Monoclinic TaW3Mo2 from first principles

The starting structure is that of W (Im-3m), with 1/3 of the W replaced by Mo and 1/6 of the W replaced by Ta in one ordered arrangement.

Method
The geometry is from r2SCAN (VASP, 450 eV cutoff) under symmetry constraints. Values from the machine-learned potential PET-MAD-S 1.6 follow a separate relaxation.

Computing times, on virtual CPUs of a shared Intel Xeon server
Method | k-points | One run
r2SCAN (VASP) | 9×9×8 | not given
r2SCAN (GPAW) | 9×9×8 | 6.7 min on 8 CPUs
r2SCAN+rVV10 (VASP) | 9×9×8 | not given
PET-MAD-S 1.6 | n/a | under 1 s on 1 CPU
One run is the wall time to compute the 6-atom cell from scratch, at fixed geometry with those k-points, plus any analysis of its bands, orbitals and charges, which differs between methods.

The density of states is a broadened average over interpolated bands, and can be 20% or more from the value at the Fermi level itself.

Properties
Method | Formation energy (eV/atom) | Bulk modulus (GPa) | Density of states within 0.4 eV of E_F (states/eV per atom)
r2SCAN | −0.077 | n/a | 0.40
PET-MAD-S 1.6 | −0.061 | 206 | n/a

The force field EAM disagrees on the bulk modulus, giving 269 GPa.

Stability
At 0 K, PET-MAD-S 1.6 finds no imaginary vibration in a supercell of 48 atoms.

Structure
The crystal is monoclinic, Cm (No. 8), with a = 9.541 Å, b = 4.513 Å, c = 5.507 Å, β = 125.1°. Its sites are Mo 2a (0.665, 0, 0.833), 2a (0.000, 0, 0.501); Ta 2a (0.999, 0, 0.000); W 2a (0.331, 0, 0.662), 2a (0.669, 0, 0.336), 2a (0.336, 0, 0.167).